Relaxed structures: GeO2

A uniaxial stress strained GeO2 along [110]. Positive strain is tensile. The atoms and the rest of the lattice relaxed, so that the only stress is the imposed one.

GeO2 (P42/mnm), relaxed in r2SCAN-L (VASP):
{"group": "P4_2/mnm", "cell": {"a": 4.432, "c": 2.891}, "sites": [["Ge", "2a", 0, 0, 0], ["O", "4f", 0.1938, 0.8062, 0.5]]}

GeO2 (P42/mnm), -2% uniaxial strain along [110], relaxed in r2SCAN (our DFT code):
{"group": "Cmmm", "cell": {"a": 6.113, "b": 6.222, "c": 2.891}, "sites": [["Ge", "2a", 0, 0, 0], ["Ge", "2c", 0, 0.5, 0.5], ["O", "4g", 0.1946, 0.5, 0], ["O", "4j", 0, 0.1948, 0.5]]}

GeO2 (P42/mnm), -2% uniaxial strain along [110], relaxed in PBEsol (VASP):
{"group": "Cmmm", "cell": {"a": 6.134, "b": 6.242, "c": 2.909}, "sites": [["Ge", "2a", 0, 0, 0], ["Ge", "2c", 0, 0.5, 0.5], ["O", "4g", 0.1944, 0.5, 0], ["O", "4j", 0, 0.1945, 0.5]]}

GeO2 (P42/mnm), -2% uniaxial strain along [110], relaxed in LDA (our DFT code):
{"group": "Cmmm", "cell": {"a": 6.069, "b": 6.178, "c": 2.886}, "sites": [["Ge", "2a", 0, 0, 0], ["Ge", "2c", 0, 0.5, 0.5], ["O", "4g", 0.1947, 0.5, 0], ["O", "4j", 0, 0.1948, 0.5]]}

GeO2 (P42/mnm), -2% uniaxial strain along [110], relaxed in r2SCAN-L (VASP):
{"group": "Cmmm", "cell": {"a": 6.143, "b": 6.253, "c": 2.913}, "sites": [["Ge", "2a", 0, 0, 0], ["Ge", "2c", 0, 0.5, 0.5], ["O", "4g", 0.1945, 0.5, 0], ["O", "4j", 0, 0.1946, 0.5]]}

GeO2 (P42/mnm), -2% uniaxial strain along [110], relaxed in r2SCAN+D3(BJ) (our DFT code):
{"group": "Cmmm", "cell": {"a": 6.095, "b": 6.204, "c": 2.887}, "sites": [["Ge", "2a", 0, 0, 0], ["Ge", "2c", 0, 0.5, 0.5], ["O", "4g", 0.1948, 0.5, 0], ["O", "4j", 0, 0.195, 0.5]]}

GeO2 (P42/mnm), -1% uniaxial strain along [110], relaxed in r2SCAN (our DFT code):
{"group": "Cmmm", "cell": {"a": 6.175, "b": 6.23, "c": 2.88}, "sites": [["Ge", "2a", 0, 0, 0], ["Ge", "2c", 0, 0.5, 0.5], ["O", "4g", 0.1944, 0.5, 0], ["O", "4j", 0, 0.1944, 0.5]]}

GeO2 (P42/mnm), -1% uniaxial strain along [110], relaxed in PBEsol (VASP):
{"group": "Cmmm", "cell": {"a": 6.197, "b": 6.25, "c": 2.898}, "sites": [["Ge", "2a", 0, 0, 0], ["Ge", "2c", 0, 0.5, 0.5], ["O", "4g", 0.1941, 0.5, 0], ["O", "4j", 0, 0.1942, 0.5]]}

GeO2 (P42/mnm), -1% uniaxial strain along [110], relaxed in LDA (our DFT code):
{"group": "Cmmm", "cell": {"a": 6.131, "b": 6.185, "c": 2.875}, "sites": [["Ge", "2a", 0, 0, 0], ["Ge", "2c", 0, 0.5, 0.5], ["O", "4g", 0.1945, 0.5, 0], ["O", "4j", 0, 0.1945, 0.5]]}

GeO2 (P42/mnm), -1% uniaxial strain along [110], relaxed in r2SCAN-L (VASP):
{"group": "Cmmm", "cell": {"a": 6.205, "b": 6.26, "c": 2.902}, "sites": [["Ge", "2a", 0, 0, 0], ["Ge", "2c", 0, 0.5, 0.5], ["O", "4g", 0.1942, 0.5, 0], ["O", "4j", 0, 0.1942, 0.5]]}

GeO2 (P42/mnm), -1% uniaxial strain along [110], relaxed in r2SCAN+D3(BJ) (our DFT code):
{"group": "Cmmm", "cell": {"a": 6.157, "b": 6.212, "c": 2.877}, "sites": [["Ge", "2a", 0, 0, 0], ["Ge", "2c", 0, 0.5, 0.5], ["O", "4g", 0.1946, 0.5, 0], ["O", "4j", 0, 0.1946, 0.5]]}

GeO2 (P42/mnm), +1% uniaxial strain along [110], relaxed in r2SCAN (our DFT code):
{"group": "Cmmm", "cell": {"a": 6.246, "b": 6.3, "c": 2.861}, "sites": [["Ge", "2a", 0, 0, 0], ["Ge", "2c", 0, 0.5, 0.5], ["O", "4h", 0.1936, 0, 0.5], ["O", "4i", 0, 0.3065, 0]]}

GeO2 (P42/mnm), +1% uniaxial strain along [110], relaxed in PBEsol (VASP):
{"group": "Cmmm", "cell": {"a": 6.269, "b": 6.322, "c": 2.877}, "sites": [["Ge", "2a", 0, 0, 0], ["Ge", "2c", 0, 0.5, 0.5], ["O", "4h", 0.1934, 0, 0.5], ["O", "4i", 0, 0.3067, 0]]}

GeO2 (P42/mnm), +1% uniaxial strain along [110], relaxed in LDA (our DFT code):
{"group": "Cmmm", "cell": {"a": 6.201, "b": 6.255, "c": 2.855}, "sites": [["Ge", "2a", 0, 0, 0], ["Ge", "2c", 0, 0.5, 0.5], ["O", "4h", 0.1938, 0, 0.5], ["O", "4i", 0, 0.3062, 0]]}

GeO2 (P42/mnm), +1% uniaxial strain along [110], relaxed in r2SCAN-L (VASP):
{"group": "Cmmm", "cell": {"a": 6.277, "b": 6.331, "c": 2.881}, "sites": [["Ge", "2a", 0, 0, 0], ["Ge", "2c", 0, 0.5, 0.5], ["O", "4h", 0.1934, 0, 0.5], ["O", "4i", 0, 0.3066, 0]]}

GeO2 (P42/mnm), +1% uniaxial strain along [110], relaxed in r2SCAN+D3(BJ) (our DFT code):
{"group": "Cmmm", "cell": {"a": 6.227, "b": 6.282, "c": 2.857}, "sites": [["Ge", "2a", 0, 0, 0], ["Ge", "2c", 0, 0.5, 0.5], ["O", "4h", 0.1939, 0, 0.5], ["O", "4i", 0, 0.3062, 0]]}

GeO2 (P42/mnm), +2% uniaxial strain along [110], relaxed in r2SCAN (our DFT code):
{"group": "Cmmm", "cell": {"a": 6.254, "b": 6.362, "c": 2.851}, "sites": [["Ge", "2a", 0, 0, 0], ["Ge", "2c", 0, 0.5, 0.5], ["O", "4h", 0.1932, 0, 0.5], ["O", "4i", 0, 0.3071, 0]]}

GeO2 (P42/mnm), +2% uniaxial strain along [110], relaxed in PBEsol (VASP):
{"group": "Cmmm", "cell": {"a": 6.279, "b": 6.384, "c": 2.867}, "sites": [["Ge", "2a", 0, 0, 0], ["Ge", "2c", 0, 0.5, 0.5], ["O", "4h", 0.193, 0, 0.5], ["O", "4i", 0, 0.3073, 0]]}

GeO2 (P42/mnm), +2% uniaxial strain along [110], relaxed in LDA (our DFT code):
{"group": "Cmmm", "cell": {"a": 6.21, "b": 6.317, "c": 2.845}, "sites": [["Ge", "2a", 0, 0, 0], ["Ge", "2c", 0, 0.5, 0.5], ["O", "4h", 0.1935, 0, 0.5], ["O", "4i", 0, 0.3067, 0]]}

GeO2 (P42/mnm), +2% uniaxial strain along [110], relaxed in r2SCAN-L (VASP):
{"group": "Cmmm", "cell": {"a": 6.286, "b": 6.393, "c": 2.872}, "sites": [["Ge", "2a", 0, 0, 0], ["Ge", "2c", 0, 0.5, 0.5], ["O", "4h", 0.193, 0, 0.5], ["O", "4i", 0, 0.3072, 0]]}

GeO2 (P42/mnm), +2% uniaxial strain along [110], relaxed in r2SCAN+D3(BJ) (our DFT code):
{"group": "Cmmm", "cell": {"a": 6.235, "b": 6.344, "c": 2.848}, "sites": [["Ge", "2a", 0, 0, 0], ["Ge", "2c", 0, 0.5, 0.5], ["O", "4h", 0.1935, 0, 0.5], ["O", "4i", 0, 0.3068, 0]]}

GeO2 (P42/mnm), +2% uniaxial strain along [110], other dimensions held, relaxed in r2SCAN (our DFT code):
{"group": "Cmmm", "cell": {"a": 6.237, "b": 6.362, "c": 2.87}, "sites": [["Ge", "2a", 0, 0, 0], ["Ge", "2c", 0, 0.5, 0.5], ["O", "4h", 0.1932, 0, 0.5], ["O", "4i", 0, 0.3071, 0]]}

GeO2 (P42/mnm), +2% uniaxial strain along [110], other dimensions held, relaxed in PBEsol (VASP):
{"group": "Cmmm", "cell": {"a": 6.259, "b": 6.384, "c": 2.887}, "sites": [["Ge", "2a", 0, 0, 0], ["Ge", "2c", 0, 0.5, 0.5], ["O", "4h", 0.193, 0, 0.5], ["O", "4i", 0, 0.3073, 0]]}

GeO2 (P42/mnm), +2% uniaxial strain along [110], other dimensions held, relaxed in LDA (our DFT code):
{"group": "Cmmm", "cell": {"a": 6.193, "b": 6.317, "c": 2.865}, "sites": [["Ge", "2a", 0, 0, 0], ["Ge", "2c", 0, 0.5, 0.5], ["O", "4h", 0.1935, 0, 0.5], ["O", "4i", 0, 0.3067, 0]]}

GeO2 (P42/mnm), +2% uniaxial strain along [110], other dimensions held, relaxed in r2SCAN-L (VASP):
{"group": "Cmmm", "cell": {"a": 6.268, "b": 6.393, "c": 2.891}, "sites": [["Ge", "2a", 0, 0, 0], ["Ge", "2c", 0, 0.5, 0.5], ["O", "4h", 0.1931, 0, 0.5], ["O", "4i", 0, 0.3072, 0]]}

GeO2 (P42/mnm), +2% uniaxial strain along [110], other dimensions held, relaxed in r2SCAN+D3(BJ) (our DFT code):
{"group": "Cmmm", "cell": {"a": 6.219, "b": 6.344, "c": 2.866}, "sites": [["Ge", "2a", 0, 0, 0], ["Ge", "2c", 0, 0.5, 0.5], ["O", "4h", 0.1935, 0, 0.5], ["O", "4i", 0, 0.3068, 0]]}
